Relaxed structures: MoRu

The crystal structure of MoRu was changed from Amm2 to CuPt type or P-6m2. The composition was held, and the atoms and the lattice relaxed within each structure's symmetry.

MoRu (Amm2), unstable to distortion according to a learned potential, relaxed in PBEsol (GPAW):
{"group": "Amm2", "cell": {"a": 4.373, "b": 2.678, "c": 24.582}, "sites": [["Mo", "2a", 0, 0, 0.323], ["Mo", "2a", 0, 0, 0.5386], ["Mo", "2a", 0, 0, 0.93], ["Mo", "2b", 0.5, 0, 0.4754], ["Mo", "2b", 0.5, 0, 0.8655], ["Ru", "2a", 0, 0, 0.1355], ["Ru", "2a", 0, 0, 0.73], ["Ru", "2b", 0.5, 0, 0.0729], ["Ru", "2b", 0.5, 0, 0.2623], ["Ru", "2b", 0.5, 0, 0.6669]]}
